Tetragonal TiIrCoGe from first principles

The starting structure is a calculated one from the Alexandria database (agm005181177).

The geometry is from r2SCAN (our DFT code, 500 eV cutoff) under symmetry constraints. Values from PBEsol (our DFT code) and the machine-learned potential SevenNet-l3i5 follow a separate relaxation.

Computing times, on virtual CPUs of a shared AMD EPYC server
Method | k-points | One run
r2SCAN (our DFT code) | 10×10×10 | 48 s on 1 CPU
r2SCAN (VASP) | 10×10×10 | not given
PBEsol (our DFT code) | 10×10×10 | 28 s on 1 CPU
mBEEF (VASP) | 10×10×10 | not given
r2SCAN+rVV10 (our DFT code) | 10×10×10 | 23 s on 1 CPU
HISS (our DFT code) | 4×4×4 | 54 s on 1 CPU
HSE06 (VASP) | 4×4×4 | not given
SevenNet-l3i5 | n/a | under 1 s on 1 CPU
One run is the wall time to compute the 4-atom cell from scratch, at fixed geometry with those k-points, plus any analysis of its bands, orbitals and charges, which differs between methods. Semilocal runs correct the energies, forces and stresses of HISS (our DFT code) and HSE06 (VASP) for a coarse k-mesh, and a single run's time leaves them out.

The properties listed below are for a state with no moment on Co.

{"space_group": "I-4m2 (No. 119)", "abc_angstrom": [3.873, 3.873, 7.09], "angles": [90, 90, 90], "sites": [["Ti", "2a", 0, 0, 0], ["Co", "2c", 0, 0.5, 0.25], ["Ge", "2b", 0, 0, 0.5], ["Ir", "2d", 0.5, 0, 0.25]]}

At 0 K, PBEsol finds no imaginary vibration at the zone centre, though SevenNet-l3i5 finds almost no stiffness against one strain.

Property | r2SCAN | PBEsol | SevenNet-l3i5
Formation energy (eV/atom) | −0.542 | −0.601 | −0.582
Volume per atom (Å³) | 13.29 | 13.12 | 13.61
Bulk modulus (GPa) | n/a | 235 | n/a
Shear modulus (GPa) | n/a | 73 | n/a
Highest TO phonon at Γ (cm⁻¹) | n/a | 294 | 219

It has no band gap in r2SCAN. It has none in HISS or HSE06 either.